Relaxed structures: InGaS3

Films of InGaS3 were cut with (001), (100) or (110) faces. Each has the bulk's composition, and bare surfaces. Indices refer to the conventional cell of the ordered crystal (C2/m). The in-plane lattice was held at the bulk's, and all atoms relaxed.

InGaS3 (C2/m), relaxed in PBEsol (GPAW):
{"group": "C2/m", "cell": {"a": 16.279, "b": 3.776, "c": 7.177, "beta": 102.17}, "sites": [["Ga", "4i", 0.0894, 0, 0.8014], ["In", "4i", 0.155, 0.5, 0.3112], ["S", "4i", 0.008, 0.5, 0.7502], ["S", "4i", 0.1715, 0, 0.5698], ["S", "4i", 0.1803, 0, 0.0918]]}

The (001) surface of InGaS3 (C2/m), 14.0 Å film, relaxed in PBEsol (GPAW):
20
Lattice="3.776 0 0 -1.888 8.1399 0 0 0 25.988" pbc="T T F"
S 0 2.261 6.347
S 0 7.094 7.172
Ga 0 0.377 7.683
In 0 4.41 7.664
S 1.888 3.806 9.127
S 0 1.092 9.932
Ga 1.888 4.949 11.111
S 0 6.226 11.166
In 1.888 0.654 11.541
S 1.888 3.173 12.591
S 0 0.472 13.397
In 0 2.992 14.447
S 0 5.559 14.822
Ga 1.888 6.836 14.877
S 1.888 2.553 16.056
S 1.888 7.979 16.861
Ga 1.888 3.269 18.305
In 0 7.375 18.324
S 0 4.691 18.816
S 1.888 1.384 19.641

The (100) surface of InGaS3 (C2/m), 8.0 Å film, relaxed in r2SCAN (VASP):
10
Lattice="3.7736 0 0 0 7.1877 0 0 0 20.6732" pbc="T T F"
S 1.887 1.957 6.23
Ga 0 1.803 7.421
S 0 0.044 8.947
S 0 3.748 8.939
In 1.887 5.594 9.18
In 0 3.31 11.493
S 1.887 1.672 11.726
S 1.887 5.155 11.734
Ga 1.887 7.101 13.252
S 0 6.946 14.443

The (100) surface of InGaS3 (C2/m), 8.0 Å film, relaxed in PBEsol (GPAW):
10
Lattice="3.776 0 0 0 7.1772 0 0 0 20.6732" pbc="T T F"
S 1.888 1.872 6.247
Ga 0 1.757 7.475
S 0 3.765 8.92
S 0 0.053 9.086
In 1.888 5.588 9.218
In 0 3.303 11.455
S 1.888 1.661 11.587
S 1.888 5.125 11.753
Ga 1.888 7.134 13.198
S 0 7.019 14.426

The (110) surface of InGaS3 (C2/m), 11.0 Å film, relaxed in r2SCAN (VASP):
30
Lattice="7.1877 0.0055 0 -1.7096 8.2697 0 0 0 23.326" pbc="T T F"
S 5.181 5.689 6.52
S 1.818 5.309 6.678
Ga -0.078 6.416 7.078
S 5.527 0.788 7.727
In 1.656 2.959 7.822
S 2.054 0.271 7.97
In 3.755 6.671 8.33
S -0.135 3.649 9.322
S 3.553 3.564 9.297
Ga 5.356 2.082 9.491
Ga 0.055 7.835 10.161
S 1.959 6.47 10.347
S 5.439 6.465 10.339
In 1.704 3.799 11.175
S 1.824 1.244 11.668
S 5.366 1.383 11.658
In 3.776 7.098 12.151
S 0.041 4.432 12.987
S 3.521 4.427 12.979
Ga 5.425 3.061 13.165
Ga 1.834 0.544 13.835
S 5.615 7.247 14.004
S 1.927 7.332 14.029
In 1.725 4.225 14.996
S 5.136 2.356 15.356
In 3.824 7.938 15.504
S 1.663 1.838 15.599
Ga 5.558 4.48 16.248
S 3.662 5.587 16.648
S 0.299 5.208 16.806

The (110) surface of InGaS3 (C2/m), 11.0 Å film, relaxed in PBEsol (GPAW):
30
Lattice="7.1772 -0.0014 0 -1.715 8.1781 0 0 0 23.326" pbc="T T F"
S 5.122 5.567 6.502
S 1.839 5.167 6.677
Ga -0.091 6.254 7.111
S 5.612 0.715 7.75
In 1.626 2.844 7.836
S 2.163 0.238 7.957
In 3.733 6.505 8.35
S 3.525 3.523 9.299
S -0.155 3.674 9.291
Ga 5.351 2.05 9.506
Ga 0.029 7.726 10.152
S 5.423 6.297 10.349
S 1.966 6.384 10.356
In 1.666 3.797 11.151
S 1.82 1.26 11.644
S 5.357 1.33 11.682
In 3.795 6.972 12.175
S 3.496 4.384 12.97
S 0.039 4.471 12.977
Ga 5.432 3.043 13.174
Ga 1.826 0.541 13.82
S 5.617 7.094 14.035
S 1.937 7.246 14.027
In 1.729 4.264 14.976
S 5.014 2.352 15.369
In 3.836 7.924 15.49
S 1.565 1.875 15.576
Ga 5.552 4.514 16.215
S 3.623 5.602 16.649
S 0.34 5.201 16.824
